Relaxed structures: In3Ga3P2As4

In In3Ga3P2As4, every In atom was replaced by Al or Sb. Each began in the structure of In3Ga3P2As4, and the atoms and the lattice relaxed within its symmetry.

In3Ga3P2As4 (Cm), relaxed in optB88-vdW (CP2K):
{"group": "Cm", "cell": {"a": 18.243, "b": 4.184, "c": 8.397, "beta": 103.49}, "sites": [["As", "2a", 0.0033, 0, 0.9922], ["As", "2a", 0.1636, 0.5, 0.8395], ["As", "2a", 0.3293, 0, 0.1795], ["As", "2a", 0.3382, 0, 0.6534], ["Ga", "2a", 0.0816, 0, 0.7854], ["Ga", "2a", 0.2469, 0.5, 0.1334], ["Ga", "2a", 0.4226, 0, 0.4598], ["In", "2a", 0.0844, 0, 0.2961], ["In", "2a", 0.2488, 0.5, 0.6186], ["In", "2a", 0.414, 0, 0.96], ["P", "2a", 0.168, 0.5, 0.3255], ["P", "2a", 0.4993, 0.5, 0.5064]]}

Al3Ga3P2As4 (Cm), relaxed in PBEsol (VASP):
{"group": "Cm", "cell": {"a": 17.242, "b": 3.96, "c": 7.92, "beta": 103.27}, "sites": [["Al", "2a", 0.0854, 0, 0.2985], ["Al", "2a", 0.2494, 0.5, 0.6167], ["Al", "2a", 0.4155, 0, 0.9585], ["As", "2a", 0.0005, 0, 0.0031], ["As", "2a", 0.1665, 0.5, 0.8315], ["As", "2a", 0.332, 0, 0.1702], ["As", "2a", 0.3346, 0, 0.6621], ["Ga", "2a", 0.0812, 0, 0.7854], ["Ga", "2a", 0.2466, 0.5, 0.1317], ["Ga", "2a", 0.422, 0, 0.4587], ["P", "2a", 0.0015, 0, 0.4988], ["P", "2a", 0.1648, 0.5, 0.3349]]}

Al3Ga3P2As4 (Cm), relaxed in optB88-vdW (CP2K):
{"group": "Cm", "cell": {"a": 17.465, "b": 4.012, "c": 8.022, "beta": 103.26}, "sites": [["Al", "2a", 0.0847, 0.5, 0.043], ["Al", "2a", 0.2507, 0, 0.3839], ["Al", "2a", 0.415, 0.5, 0.7019], ["As", "2a", 0.0003, 0, 0.9963], ["As", "2a", 0.1662, 0.5, 0.338], ["As", "2a", 0.1674, 0.5, 0.8315], ["As", "2a", 0.3325, 0, 0.1687], ["Ga", "2a", 0.0779, 0.5, 0.5421], ["Ga", "2a", 0.2533, 0, 0.8662], ["Ga", "2a", 0.4181, 0.5, 0.2134], ["P", "2a", 0.3362, 0, 0.6633], ["P", "2a", 0.4976, 0.5, 0.5018]]}

Sb3Ga3P2As4 (Cm), relaxed in optB88-vdW (CP2K):
{"group": "Cm", "cell": {"a": 15.977, "b": 4.065, "c": 10.048, "beta": 109.58}, "sites": [["As", "2a", 0.0116, 0, 0.0536], ["As", "2a", 0.1309, 0.5, 0.7617], ["As", "2a", 0.1773, 0.5, 0.3861], ["As", "2a", 0.2993, 0, 0.0968], ["Ga", "2a", 0.054, 0.5, 0.4988], ["Ga", "2a", 0.2281, 0, 0.8306], ["Ga", "2a", 0.3941, 0.5, 0.1768], ["P", "2a", 0.3443, 0, 0.7186], ["P", "2a", 0.4668, 0.5, 0.4285], ["Sb", "2a", 0.1341, 0.5, 0.0956], ["Sb", "2a", 0.2993, 0, 0.4377], ["Sb", "2a", 0.4601, 0.5, 0.7653]]}
